C4H4N6S5 (P21/c)

C4H4N6S5 was built from C4H4N6O5 (P21/c) by replacing O by S.

We optimised the atoms and lattice with plane-wave HSE06+D3 in VASP, keeping the symmetry. For comparison we relaxed it with r2SCAN+D3(BJ) (our DFT code).

Computing times, on virtual CPUs of a shared AMD EPYC server
Method | k-points | One run
HSE06+D3 (VASP) | 3×1×2 | not given
r2SCAN+D3(BJ) (our DFT code) | 4×2×3 | 92 s on 4 CPUs
MS-B86bl (VASP) | 4×2×3 | not given
r2SCAN+D4 (VASP) | 4×2×3 | not given
HISS+SOC (our DFT code) | 3×1×2 | 4.6 min on 16 CPUs
One run is the wall time to compute the 76-atom cell from scratch, at fixed geometry with those k-points, plus any analysis of its bands, orbitals and charges, which differs between methods. Semilocal runs correct the energies, forces and stresses of HSE06+D3 (VASP) and HISS+SOC (our DFT code) for a coarse k-mesh, and a single run's time leaves them out.

An atom moved by 1.9 Å as the cell relaxed, so its bonds may not be those that it was built with. The cell's proportions changed by 41% as it relaxed. The formation energy's elemental references include diamond-cubic C and the S8 molecule. HSE06+D3 (VASP): In tests on layered crystals, this functional mostly had a layer's own lattice within 1%, but put the layers 2 to 3% too far apart. The HSE06+D3 k-mesh is coarse, which can put its gap about 0.05 eV off.

Band gap (eV): HSE06+D3 gives 1.91, r2SCAN+D3(BJ) gives 1.19
Formation energy (eV/atom): r2SCAN+D3(BJ) gives 0.118
Volume per atom (Å³): HSE06+D3 gives 12.63, r2SCAN+D3(BJ) gives 12.37
Harmonic-mean electron mass (m_e): HSE06+D3 gives 2.536, r2SCAN+D3(BJ) gives 2.761

In HSE06+D3 the valence edge is mainly S p and N p; the conduction edge is mainly N p and C p. Local-orbital LDA in the program GPAW disagrees on the harmonic-mean electron mass, giving 4.007 m_e. MS-B86bl in the program VASP disagrees on the harmonic-mean electron mass, giving 3.709 m_e. The machine-learned potential SevenNet-l3i5+D3(BJ) has no result, as it relaxes the crystal to another structure.

At 0 K, rVV10 in our DFT code finds no imaginary vibration at the zone centre. In r2SCAN+D3(BJ) it is unstable against its elements.

The crystal is monoclinic, P21/c (No. 14), with a = 6.854 Å, b = 14.673 Å, c = 9.980 Å, β = 107.0°. Its sites are H 4e (0.005, 0.8661, 0.254), 4e (0.067, 0.8676, 0.098), 4e (0.268, 0.1733, 0.302), 4e (0.512, 0.1361, 0.322); C 4e (0.695, 0.3845, 0.226), 4e (0.534, 0.3861, 0.289), 4e (0.305, 0.3370, 0.082), 4e (0.443, 0.3563, 0.005); N 4e (0.635, 0.3855, 0.082), 4e (0.109, 0.8817, 0.204), 4e (0.425, 0.9079, 0.068), 4e (0.351, 0.3604, 0.216), 4e (0.117, 0.2931, 0.017), 4e (0.401, 0.1474, 0.367); S 4e (0.799, 0.4374, 0.001), 4e (0.753, 0.0144, 0.016), 4e (0.392, 0.1082, 0.014), 4e (0.072, 0.6545, 0.099), 4e (0.038, 0.2056, 0.107).